Crystal record: Mg2AsI (R3m)

Mg2AsI was built from Mg2AsBr (R3m; itself made from CdTe by substitution) by replacing Br by I.

VASP relaxed the cell in PBE+D3(BJ), with PBE PAW potentials (Mg, As, I), a 370 eV cutoff, Gaussian smearing of 0.02 eV. That geometry also served for G0W0@PBE (VASP). A copy was also relaxed with the machine-learned potential PET-OMat-S+D3(BJ).

Computing times, on virtual CPUs of a shared server
Method | k-points | One run
PBE+D3(BJ) (VASP) | 7×7×7 | not given
r2SCAN+D3(BJ) (GPAW) | 7×7×7 | 4.8 min on 6 CPUs
HSE06 (VASP) | 4×4×4 | not given
G0W0@PBE (VASP) | 3×3×3 | not given
PET-OMat-S+D3(BJ) | n/a | under 1 s on 1 CPU
One run is the wall time to compute the 4-atom cell from scratch, at fixed geometry with those k-points, plus any analysis of its bands, orbitals and charges, which differs between methods.

The G0W0@PBE gap is rough, as its k-mesh is coarse. Spin-orbit coupling is left out of the properties listed below, though the crystal holds I. The formation energy's elemental references include the I2 molecule.

data_Mg2AsI
_symmetry_space_group_name_H-M 'R3m'
_symmetry_Int_Tables_number 160
_cell_length_a 4.405
_cell_length_b 4.405
_cell_length_c 21.885
_cell_angle_alpha 90
_cell_angle_beta 90
_cell_angle_gamma 120
loop_
_atom_site_label
_atom_site_fract_x
_atom_site_fract_y
_atom_site_fract_z
Mg1 0 0 0.0215
Mg2 0 0 0.4727
As1 0 0 0.1342
I1 0 0 0.6217

At 0 K, PBE+D3(BJ) finds no imaginary vibration at the zone centre.

Property | PBE+D3(BJ) | G0W0@PBE | PET-OMat-S+D3(BJ)
Band gap (eV) | 0.81 | 1.73 | n/a
Formation energy (eV/atom) | −0.653 | n/a | −0.647
Volume per atom (Å³) | 30.64 | n/a | 30.55
Bulk modulus (GPa) | 27 | n/a | 26
Harmonic-mean electron mass (m_e) | 0.157 | n/a | n/a

In PBE+D3(BJ) the gap is direct; the valence edge is mainly As p; the conduction edge is mainly I s and Mg s. Local-orbital vdW-DF in the program SIESTA disagrees on the volume per atom, giving 34.04 Å³. r2SCAN+D3(BJ) in the program GPAW disagrees on the formation energy, giving −0.819 eV/atom.